Relaxed structures: LaFe2

One point defect at a time was put into LaFe2: La vacancy; O interstitial. The perfect cell has 24 atoms. Its lattice was held, and the atoms relaxed.

LaFe2 (Fd-3m), spin-polarized, relaxed in PBEsol:
{"group": "Fd-3m", "origin": 2, "cell": {"a": 7.285}, "sites": [["Fe", "16d", 0, 0, 0.5], ["La", "8a", 0.125, 0.125, 0.125]]}

A neutral La vacancy in LaFe2 (Fd-3m), 24-atom cell, spin-polarized, relaxed in PBEsol:
{"group": "P-43m", "cell": {"a": 7.285}, "sites": [["Fe", "4e", 0.378, 0.378, 0.622], ["Fe", "12i", 0.1316, 0.1316, 0.6181], ["La", "3c", 0, 0.5, 0.5], ["La", "4e", 0.2073, 0.2073, 0.2073]]}

A neutral O interstitial in LaFe2 (Fd-3m), 24-atom cell, spin-polarized, relaxed in PBEsol:
{"group": "Cmm2", "cell": {"a": 10.302, "b": 10.302, "c": 7.285}, "sites": [["Fe", "4d", 0.1262, 0.5, 0.628], ["Fe", "4d", 0.1315, 0, 0.6389], ["Fe", "4e", 0, 0.1616, 0.3515], ["Fe", "4e", 0, 0.3858, 0.377], ["Fe", "8f", 0.128, 0.2565, 0.118], ["Fe", "8f", 0.2491, 0.1251, 0.877], ["La", "2a", 0, 0, 0.9985], ["La", "2b", 0, 0.5, 0.0004], ["La", "4c", 0.25, 0.25, 0.5014], ["La", "4d", 0.2445, 0, 0.2528], ["La", "4e", 0, 0.254, 0.752], ["O", "2a", 0, 0, 0.455]]}
